Relaxed structures: In2SnS5

In In2SnS5, a fraction x of the S atoms was replaced by Te. Every composition used one cell of 8 atoms with 5 of these sites, and the atoms and the lattice relaxed.

In2SnS5 (P1), relaxed in PBEsol (our DFT code):
8
Lattice="6.3067 -0.0039 0.035 2.0237 6.0328 -0.0237 2.1061 1.7476 6.0678" pbc="T T T"
In 6.291 0.018 0.057
S 4.47 1.371 0.87
S 3.682 5.656 1.77
S 6.418 4.766 3.093
Sn 8.729 4.644 3.557
S 3.409 2.406 4.026
In 5.312 3.847 5.069
S 3.374 5.404 5.684

In2SnS5 (P1), relaxed in optPBE-vdW (VASP):
8
Lattice="6.4127 0.0752 0.0898 2.1334 6.0208 -0.0658 2.2153 1.7041 6.2186" pbc="T T T"
In 6.382 0.147 0.14
S 4.587 1.595 0.939
S 3.799 5.643 1.775
S 6.644 4.601 3.152
Sn 2.566 4.587 3.556
S 3.585 2.336 4.177
In 5.491 3.839 5.219
S 3.477 5.402 5.759

In2SnS5 (P1), relaxed in PBEsol+D3(BJ) (VASP):
8
Lattice="6.1916 0.0517 0.1091 2.04 5.6523 -0.1216 2.1548 1.528 5.9757" pbc="T T T"
In 6.193 0.163 0.201
S 4.411 1.581 0.941
S 3.742 5.358 1.695
S 6.385 4.259 2.922
Sn 2.481 4.23 3.359
S 3.468 2.009 3.953
In 5.295 3.512 4.972
S 9.484 5.023 5.684

In2SnTe2S3 (P1), relaxed in r2SCAN (our DFT code):
8
Lattice="6.4573 0.1584 0.2558 2.2389 6.9134 0.4009 2.4195 2.3989 6.611" pbc="T T T"
In 6.455 0.29 0.277
Te 4.63 1.891 1.499
S 3.908 6.029 1.948
S 6.923 5.303 3.753
Sn 2.757 5.503 3.967
S 3.906 3.433 4.793
In 5.714 5.015 5.886
Te 10.017 7 6.569

In2SnTe3S2 (P1), relaxed in r2SCAN (our DFT code):
8
Lattice="6.8692 0.1724 0.0516 2.3817 6.6788 0.3425 2.3553 2.3338 6.6953" pbc="T T T"
In 6.89 0.412 0.105
Te 5.024 1.985 1.337
S 4.028 5.949 2.015
Te 7.143 4.813 3.396
Sn 2.813 5.335 3.986
S 3.955 3.276 4.894
In 5.853 4.839 5.856
Te 10.565 6.83 6.382

In2SnTe4S (P1), relaxed in r2SCAN (our DFT code) (doubtful: it relaxed to a cell whose proportions differ from the given one's by over 8%):
8
Lattice="7.0788 0.0439 -0.2576 2.3188 6.797 -0.0032 2.0854 2.0956 6.5488" pbc="T T T"
In 2.394 6.77 0.05
Te 5.318 1.803 0.786
S 3.839 6.305 2.058
Te 6.916 5.568 2.966
Sn 9.577 5.345 3.54
Te 3.648 2.705 4.241
In 5.773 4.48 5.251
Te 3.626 6.154 6.253

In2SnTe5 (P1), relaxed in PBEsol (our DFT code):
8
Lattice="7.2378 0.0998 -0.2258 2.4285 6.8557 0.1106 2.1589 2.241 6.0703" pbc="T T T"
Te 5.831 1.758 0.332
Te 1.775 3.857 0.278
Te 4.023 7.035 2.351
Te 6.726 6.088 2.674
Te 3.849 2.837 3.595
Sn 9.457 5.35 3.869
In 5.787 4.544 4.807
In 4.931 8.679 5.955

In2SnTe5 (P1), relaxed in optPBE-vdW (VASP):
8
Lattice="7.6588 0.4243 -0.1715 2.8772 6.8419 0.083 2.4371 2.2514 6.2865" pbc="T T T"
Te 2.187 3.901 0.283
Te 6.197 2.177 0.352
Te 4.603 7.171 2.442
Te 7.109 5.892 2.45
Te 4.3 2.851 3.896
Sn 10.316 5.827 4.191
In 6.417 4.567 4.896
In 5.709 8.766 6.256
